Relaxed structures: LaLiOS

In LaLiOS, every La atom was replaced by Tl or Bi. Each began in the structure of LaLiOS, and the atoms and the lattice relaxed within its symmetry.

LaLiOS (P4/nmm), relaxed in PBE+D3(BJ) (VASP):
{"group": "P4/nmm", "origin": 2, "cell": {"a": 3.982, "c": 8.553}, "sites": [["La", "2c", 0.25, 0.25, 0.8534], ["Li", "2b", 0.25, 0.75, 0.5], ["O", "2a", 0.25, 0.75, 0], ["S", "2c", 0.25, 0.25, 0.3406]]}

TlLiOS (P4/nmm), held on the lattice of LaLiOS, relaxed in PBE+D3(BJ) (VASP):
{"group": "P4/nmm", "origin": 2, "cell": {"a": 3.982, "c": 8.553}, "sites": [["Li", "2b", 0.25, 0.75, 0.5], ["O", "2a", 0.25, 0.75, 0], ["S", "2c", 0.25, 0.25, 0.3331], ["Tl", "2c", 0.25, 0.25, 0.8678]]}
